Relaxed structures: Nb2AlC

Biaxial strain was applied to Nb2AlC in the (11-20) plane. Positive strain is tensile. Indices refer to the conventional cell of the ordered crystal (P63/mmc). The atoms and the rest of the lattice relaxed, so that the only stress is the imposed one.

Nb2AlC (P63/mmc), -2% biaxial strain in the (11-20) plane, relaxed in PBEsol (VASP):
{"group": "Cmcm", "cell": {"a": 3.136, "b": 5.245, "c": 13.567}, "sites": [["Al", "4c", 0, 0.3242, 0.25], ["C", "4a", 0, 0, 0], ["Nb", "8f", 0, 0.3354, 0.5901]]}

Nb2AlC (P63/mmc), -1% biaxial strain in the (11-20) plane, relaxed in PBEsol (VASP):
{"group": "Cmcm", "cell": {"a": 3.112, "b": 5.298, "c": 13.705}, "sites": [["Al", "4c", 0, 0.3291, 0.25], ["C", "4a", 0, 0, 0], ["Nb", "8f", 0, 0.3343, 0.5895]]}

Nb2AlC (P63/mmc), +1% biaxial strain in the (11-20) plane, relaxed in PBEsol (VASP):
{"group": "Cmcm", "cell": {"a": 3.07, "b": 5.405, "c": 13.982}, "sites": [["Al", "4c", 0, 0.3369, 0.75], ["C", "4a", 0, 0, 0], ["Nb", "8f", 0, 0.3325, 0.0884]]}

Nb2AlC (P63/mmc), +2% biaxial strain in the (11-20) plane, relaxed in PBEsol (VASP):
{"group": "Cmcm", "cell": {"a": 3.052, "b": 5.459, "c": 14.121}, "sites": [["Al", "4c", 0, 0.3399, 0.75], ["C", "4a", 0, 0, 0], ["Nb", "8f", 0, 0.3317, 0.0879]]}

Nb2AlC (P63/mmc), +2% biaxial strain in the (11-20) plane, other dimensions held, relaxed in PBEsol (VASP):
{"group": "Cmcm", "cell": {"a": 3.09, "b": 5.459, "c": 14.121}, "sites": [["Al", "4c", 0, 0.3372, 0.75], ["C", "4a", 0, 0, 0], ["Nb", "8f", 0, 0.3325, 0.0873]]}
